Relaxed structures: BaRhSbO6

In BaRhSbO6, one Rh atom in 6 was replaced by Pd, Os or Pt. All runs used one cell of 54 atoms, in which the atoms and the lattice relaxed.

BaRhSbO6 (P312), spin-polarized, relaxed in PBEsol:
{"group": "P312", "cell": {"a": 5.263, "c": 5.725}, "sites": [["Ba", "1a", 0, 0, 0], ["O", "6l", 0.3869, 0.0078, 0.6941], ["Rh", "1f", "2/3", "1/3", 0.5], ["Sb", "1d", "1/3", "2/3", 0.5]]}

Pd substituting for Rh in BaRhSbO6 (P312), 1 in 6, spin-polarized, relaxed in r2SCAN:
{"group": "R32", "cell": {"a": 9.121, "c": 34.7}, "sites": [["Ba", "18f", 0.0005, 0.6657, 0.9171], ["O", "18f", 0.0692, 0.1996, 0.7003], ["O", "18f", 0.0744, 0.2013, 0.5322], ["O", "18f", 0.0747, 0.2011, 0.1987], ["O", "18f", 0.0753, 0.2017, 0.8655], ["O", "18f", 0.0774, 0.2003, 0.3639], ["O", "18f", 0.089, 0.2116, 0.0314], ["Pd", "3a", 0, 0, 0], ["Rh", "3b", 0, 0, 0.5], ["Rh", "6c", 0, 0, 0.1665], ["Rh", "6c", 0, 0, 0.3319], ["Sb", "9d", 0, 0.3292, 0], ["Sb", "9e", 0, 0.3335, 0.5]]}

Pd substituting for Rh in BaRhSbO6 (P312), 1 in 6, spin-polarized, relaxed in PBEsol:
{"group": "R32", "cell": {"a": 9.113, "c": 34.376}, "sites": [["Ba", "18f", 0.0004, 0.6653, 0.4174], ["O", "18f", 0.0705, 0.1992, 0.2006], ["O", "18f", 0.0777, 0.1997, 0.8645], ["O", "18f", 0.0779, 0.2016, 0.0323], ["O", "18f", 0.0782, 0.2015, 0.6988], ["O", "18f", 0.0788, 0.2021, 0.3657], ["O", "18f", 0.0894, 0.2102, 0.5318], ["Pd", "3b", 0, 0, 0.5], ["Rh", "3a", 0, 0, 0], ["Rh", "6c", 0, 0, 0.1681], ["Rh", "6c", 0, 0, 0.3335], ["Sb", "9d", 0, 0.3335, 0], ["Sb", "9e", 0, 0.3294, 0.5]]}

Pd substituting for Rh in BaRhSbO6 (P312), 1 in 6, spin-polarized, relaxed in HSE06:
{"group": "R32", "cell": {"a": 9.091, "c": 34.647}, "sites": [["Ba", "18f", 0.0002, 0.6657, 0.0832], ["O", "18f", 0.0688, 0.1985, 0.1998], ["O", "18f", 0.0729, 0.2, 0.032], ["O", "18f", 0.0729, 0.2, 0.6986], ["O", "18f", 0.073, 0.2002, 0.3653], ["O", "18f", 0.0778, 0.1994, 0.8635], ["O", "18f", 0.0888, 0.2112, 0.5312], ["Pd", "3b", 0, 0, 0.5], ["Rh", "3a", 0, 0, 0], ["Rh", "6c", 0, 0, 0.168], ["Rh", "6c", 0, 0, 0.3334], ["Sb", "9d", 0, 0.3333, 0], ["Sb", "9e", 0, 0.3285, 0.5]]}

Os substituting for Rh in BaRhSbO6 (P312), 1 in 6, spin-polarized, relaxed in r2SCAN:
{"group": "R32", "cell": {"a": 9.144, "c": 34.511}, "sites": [["Ba", "18f", 0.0015, 0.6702, 0.9159], ["O", "18f", 0.0515, 0.186, 0.0328], ["O", "18f", 0.0733, 0.2006, 0.8654], ["O", "18f", 0.0739, 0.202, 0.1995], ["O", "18f", 0.0761, 0.2022, 0.5322], ["O", "18f", 0.0771, 0.2071, 0.3681], ["O", "18f", 0.0889, 0.2064, 0.6954], ["Os", "3a", 0, 0, 0], ["Rh", "3b", 0, 0, 0.5], ["Rh", "6c", 0, 0, 0.1672], ["Rh", "6c", 0, 0, 0.3363], ["Sb", "9d", 0, 0.3428, 0], ["Sb", "9e", 0, 0.3326, 0.5]]}

Os substituting for Rh in BaRhSbO6 (P312), 1 in 6, spin-polarized, relaxed in PBEsol:
{"group": "R32", "cell": {"a": 9.139, "c": 34.175}, "sites": [["Ba", "18f", 0.0021, 0.6644, 0.0823], ["O", "18f", 0.0529, 0.186, 0.5332], ["O", "18f", 0.0758, 0.2005, 0.3656], ["O", "18f", 0.0767, 0.2021, 0.6998], ["O", "18f", 0.0793, 0.2023, 0.0324], ["O", "18f", 0.0803, 0.2061, 0.8682], ["O", "18f", 0.0901, 0.2056, 0.1958], ["Os", "3b", 0, 0, 0.5], ["Rh", "3a", 0, 0, 0], ["Rh", "6c", 0, 0, 0.1638], ["Rh", "6c", 0, 0, 0.3327], ["Sb", "9d", 0, 0.3324, 0], ["Sb", "9e", 0, 0.3436, 0.5]]}

Pt substituting for Rh in BaRhSbO6 (P312), 1 in 6, spin-polarized, relaxed in r2SCAN:
{"group": "R32", "cell": {"a": 9.132, "c": 34.669}, "sites": [["Ba", "18f", 0.0004, 0.6638, 0.4166], ["O", "18f", 0.069, 0.1999, 0.2003], ["O", "18f", 0.0735, 0.201, 0.0323], ["O", "18f", 0.0742, 0.2008, 0.6986], ["O", "18f", 0.0749, 0.2018, 0.3658], ["O", "18f", 0.0777, 0.2001, 0.8641], ["O", "18f", 0.0895, 0.2118, 0.5311], ["Pt", "3b", 0, 0, 0.5], ["Rh", "3a", 0, 0, 0], ["Rh", "6c", 0, 0, 0.1681], ["Rh", "6c", 0, 0, 0.3337], ["Sb", "9d", 0, 0.3337, 0], ["Sb", "9e", 0, 0.3323, 0.5]]}

Pt substituting for Rh in BaRhSbO6 (P312), 1 in 6, spin-polarized, relaxed in PBEsol:
{"group": "R32", "cell": {"a": 9.124, "c": 34.35}, "sites": [["Ba", "18f", 0.0003, 0.6634, 0.4169], ["O", "18f", 0.0709, 0.1997, 0.2007], ["O", "18f", 0.0768, 0.2013, 0.0325], ["O", "18f", 0.0777, 0.2011, 0.6987], ["O", "18f", 0.0785, 0.2021, 0.3659], ["O", "18f", 0.0789, 0.1998, 0.8646], ["O", "18f", 0.0904, 0.2107, 0.5314], ["Pt", "3b", 0, 0, 0.5], ["Rh", "3a", 0, 0, 0], ["Rh", "6c", 0, 0, 0.1681], ["Rh", "6c", 0, 0, 0.3337], ["Sb", "9d", 0, 0.3337, 0], ["Sb", "9e", 0, 0.3327, 0.5]]}
